Computed properties of MnAuNi (I4mm)

MnAuNi was modelled from FeRhNi (I4mm) by replacing Rh by Au, then replacing Fe by Mn.

Method
We optimised the atoms and lattice with plane-wave r2SCAN in our DFT code, keeping the symmetry. For comparison we relaxed it with the hybrid HSE06 (our DFT code) and PBEsol (our DFT code).

Computing times, on virtual CPUs of a shared AMD EPYC server
Method | k-points | One run
r2SCAN (our DFT code) | 13×13×13 | 1.7 min on 1 CPU
PBEsol (our DFT code) | 13×13×13 | 52 s on 1 CPU
SCAN (VASP) | 13×13×13 | not given
HSE06 (our DFT code) | 11×11×11 | 66 s on 8 CPUs
RPA@PBEsol (VASP) | n/a | not given
PBEsol+DMFT (w2dynamics) | 18×18×18 | not given
One run is the wall time to compute the 3-atom cell from scratch, at fixed geometry with those k-points, plus any analysis of its bands, orbitals and charges, which differs between methods. The RPA's time for a cell covers about twenty starts of its program, on the primitive cell and several k-meshes, which count as one run. DMFT's k-points and times are for primitive cells, which can have fewer atoms, and one run covers its bands and all the iterations of its loop.

The cell's proportions changed by 43% as it relaxed. r2SCAN tends to overstate a metal's moments. The formation energy's elemental references include antiferromagnetic fcc Mn. The Fermi velocity is from interpolated bands, which at times puts it 10 to 20% too low. HSE06 tends to make a metal's bands too wide and its moments too large, so a GGA is often nearer to measurement. The density of states is a broadened average over interpolated bands, and can be 20% or more from the value at the Fermi level itself. Bulk MnAuNi was computed with parallel spins. At its relaxed geometry under PBEsol, one antiparallel start ends about 15 meV per magnetic atom lower, so the moment, gap and stability given are not the ground state's.

Properties
Property | r2SCAN | HSE06 | PBEsol
Formation energy (eV/atom) | −0.174 | −0.231 | 0.020
Spin moment per atom (μB) | 1.51 | 1.62 | 1.30
Volume per atom (Å³) | 14.11 | 14.76 | 13.47
Density of states at E_F (states/eV per atom) | 0.49 | 0.40 | 0.77
Highest phonon at Γ (cm⁻¹) | 226 | 216 | 232
Mean Fermi velocity (10⁵ m/s) | 4.9 | n/a | 3.3

It has no band gap in r2SCAN, and the states at the Fermi level are mainly Ni d and Mn d. It has none in HSE06 either. Dynamical mean-field theory (PBEsol+DMFT in w2dynamics; U = 6 eV and J = 0.76 eV on Mn d; U = 8.5 eV and J = 0.93 eV on Ni d) describes the paramagnet at 600 K. Such results depend on U and J. The paramagnet is a bad metal, in which d electrons of Mn scatter too strongly to form quasiparticles, so it has no mass enhancement. It has unscreened d moments of up to 3.7 μB.

Stability
At 0 K, r2SCAN finds no imaginary vibration at the zone centre, though PBEsol finds it unstable against strain. The RPA's numerical error is about 5 meV per atom in a crystal with a clear gap and 15 in one without (40 in a magnetic metal), or at times three times that, so it doesn't resolve smaller differences. Its formation energies count from magnetic elements whose own energies can be 0.1 to 0.2 eV per atom off. In RPA@PBEsol (VASP), at the r2SCAN geometry and so with some strain energy, this crystal's formation energy from the elements is −0.125 eV/atom.

Structure
The crystal is tetragonal (I4mm). Its primitive cell in fractional coordinates:
a, b, c = 3.07, 3.07, 4.989 Å; α, β, γ = 107.92°, 72.08°, 90°
Mn 0.9914 0.0086 0.0173
Ni 0.3514 0.6486 0.2971
Au 0.6733 0.3267 0.6534